Computed properties of BaPtZn (P-6m2)

The starting structure is a calculated one from the Alexandria database (agm003161204).

Method
We optimised the atoms and lattice with plane-wave r2SCAN in our DFT code, keeping the symmetry. For comparison we relaxed it with PBEsol (our DFT code).

Computing times, on virtual CPUs of a shared Intel Xeon server
Method | k-points | One run
r2SCAN (our DFT code) | 11×11×9 | 94 s on 1 CPU
PBEsol (our DFT code) | 11×11×9 | 41 s on 1 CPU
MGGAC (VASP) | 11×11×9 | not given
rSCAN (GPAW) | 11×11×9 | not given
HSE06 (our DFT code) | 9×9×7 | 62 s on 4 CPUs
HSEsol+SOC (our DFT code) | 9×9×7 | 2.4 min on 12 CPUs
One run is the wall time to compute the 3-atom cell from scratch, at fixed geometry with those k-points, plus any analysis of its bands, orbitals and charges, which differs between methods.

The plasma energy is the unscreened one, from the bands' slopes on the Fermi surface, which was sampled on a fine grid of its own, and not on the k-mesh. It is not the plasmon's energy, which is shifted by transitions between bands. Among metals that have been measured, Drude fits to optical data mostly come within 10% of such values for simple and noble metals. They are up to about 40% lower for transition metals and their compounds, and lower still for strongly correlated ones. The mean over directions is a root mean square. Spin-orbit coupling can matter with Pt: in tests on metals with 5d elements, it lowered the plasma energy by 5% typically and 17% at most. The resistivity is only the part that phonons cause in a perfect, ordered crystal, by the Boltzmann equation with harmonic phonons and no thermal expansion. In tests, half of 74 compounds measured 1.1 to 2 times r2SCAN's value, or 1.2 to 2.1 times PBEsol's, in part from their defects. A quarter measured more, carbides often several times as much, and a few about a third less than was computed. Spin-orbit coupling is left out, and can matter with Pt: in tests with Ta, W, Re, Ir and Pt, leaving it out put the resistivity 4 to 36% low. The mean over directions is the inverse of the mean conductivity, and is near a polycrystal's value.

Properties
Formation energy (eV/atom): r2SCAN gives −0.733, PBEsol gives −0.604
Volume per atom (Å³): r2SCAN gives 26.09, PBEsol gives 25.09
Resistivity from phonons at 300 K (mean over directions), in μΩ cm: r2SCAN gives 18.5, PBEsol gives 19.1
Drude plasma energy (mean over directions), in eV: r2SCAN gives 3.80, PBEsol gives 3.74

It has no band gap in r2SCAN. It has none in HSE06 or HSEsol+SOC either. Local-orbital BLYP in the program SIESTA disagrees on the volume per atom, giving 28.21 Å³.

Stability
At 0 K, r2SCAN finds no imaginary vibration in a supercell of 144 atoms.

Structure
data_BaPtZn
_symmetry_space_group_name_H-M 'P-6m2'
_symmetry_Int_Tables_number 187
_cell_length_a 4.42
_cell_length_b 4.42
_cell_length_c 4.627
_cell_angle_alpha 90
_cell_angle_beta 90
_cell_angle_gamma 120
loop_
_atom_site_label
_atom_site_fract_x
_atom_site_fract_y
_atom_site_fract_z
Zn1 0.6667 0.3333 0.5
Ba1 0 0 0
Pt1 0.3333 0.6667 0.5